Relaxed structures: TiCu

Biaxial strain was applied to TiCu in the (0001) plane. Positive strain is tensile. The atoms and the rest of the lattice relaxed, so that the only stress is the imposed one.

TiCu (P-6m2), -0.8% biaxial strain in the (0001) plane, relaxed in PBEsol (GPAW):
{"group": "P-6m2", "cell": {"a": 2.634, "c": 4.549}, "sites": [["Cu", "1d", "1/3", "2/3", 0.5], ["Ti", "1a", 0, 0, 0]]}

TiCu (P-6m2), -1.6% biaxial strain in the (0001) plane, relaxed in PBEsol (GPAW):
{"group": "P-6m2", "cell": {"a": 2.613, "c": 4.571}, "sites": [["Cu", "1d", "1/3", "2/3", 0.5], ["Ti", "1a", 0, 0, 0]]}

TiCu (P-6m2), -2.4% biaxial strain in the (0001) plane, relaxed in PBEsol (GPAW):
{"group": "P-6m2", "cell": {"a": 2.591, "c": 4.592}, "sites": [["Cu", "1d", "1/3", "2/3", 0.5], ["Ti", "1a", 0, 0, 0]]}

TiCu (P-6m2), -2.4% biaxial strain in the (0001) plane, other dimensions held, relaxed in PBEsol (GPAW):
{"group": "P-6m2", "cell": {"a": 2.591, "c": 4.527}, "sites": [["Cu", "1d", "1/3", "2/3", 0.5], ["Ti", "1a", 0, 0, 0]]}
